Relaxed structures: Li2CO3

In Li2CO3, every C atom was replaced by Zr or Pb. Each began in the structure of Li2CO3, and the atoms and the lattice relaxed within its symmetry.

Li2CO3 (C2/c), relaxed in r2SCAN:
{"group": "C2/c", "cell": {"a": 8.311, "b": 4.971, "c": 6.129, "beta": 114.12}, "sites": [["C", "4e", 0, 0.4344, 0.25], ["Li", "8f", 0.1971, 0.052, 0.837], ["O", "4e", 0, 0.1784, 0.25], ["O", "8f", 0.1467, 0.435, 0.8133]]}

Li2CO3 (C2/c), relaxed in r2SCAN+rVV10:
{"group": "C2/c", "cell": {"a": 8.324, "b": 4.963, "c": 6.045, "beta": 114.63}, "sites": [["C", "4e", 0, 0.433, 0.25], ["Li", "8f", 0.1961, 0.054, 0.8337], ["O", "4e", 0, 0.1765, 0.25], ["O", "8f", 0.1467, 0.436, 0.812]]}

Li2ZrO3 (C2/c), relaxed in r2SCAN (doubtful):
{"group": "C2/c", "cell": {"a": 10.149, "b": 5.644, "c": 6.049, "beta": 124.17}, "sites": [["Li", "8f", 0.1463, 0.0696, 0.1775], ["O", "4e", 0, 0.0711, 0.75], ["O", "8f", 0.1499, 0.4235, 0.1735], ["Zr", "4e", 0, 0.4157, 0.75]]}

Li2ZrO3 (C2/c), relaxed in PBEsol:
{"group": "C2/c", "cell": {"a": 10.148, "b": 5.655, "c": 6.014, "beta": 124.23}, "sites": [["Li", "8f", 0.1464, 0.0701, 0.1782], ["O", "4e", 0, 0.0721, 0.75], ["O", "8f", 0.1497, 0.424, 0.1745], ["Zr", "4e", 0, 0.4154, 0.75]]}

Li2PbO3 (C2/c), relaxed in r2SCAN (doubtful):
{"group": "C2/c", "cell": {"a": 10.113, "b": 5.859, "c": 6.156, "beta": 124.14}, "sites": [["Li", "8f", 0.143, 0.0653, 0.1712], ["O", "4e", 0, 0.0614, 0.75], ["O", "8f", 0.1563, 0.4076, 0.1841], ["Pb", "4e", 0, 0.4131, 0.75]]}

Li2PbO3 (C2/c), relaxed in PBEsol:
{"group": "C2/c", "cell": {"a": 10.137, "b": 5.881, "c": 6.146, "beta": 124.15}, "sites": [["Li", "8f", 0.143, 0.0653, 0.1714], ["O", "4e", 0, 0.0616, 0.75], ["O", "8f", 0.1566, 0.4072, 0.1845], ["Pb", "4e", 0, 0.4129, 0.75]]}

Li2PbO3 (C2/c), relaxed in r2SCAN+rVV10:
{"group": "C2/c", "cell": {"a": 10.08, "b": 5.826, "c": 6.14, "beta": 124.36}, "sites": [["Li", "8f", 0.1429, 0.0649, 0.1707], ["O", "4e", 0, 0.0597, 0.75], ["O", "8f", 0.1571, 0.4065, 0.1853], ["Pb", "4e", 0, 0.4133, 0.75]]}
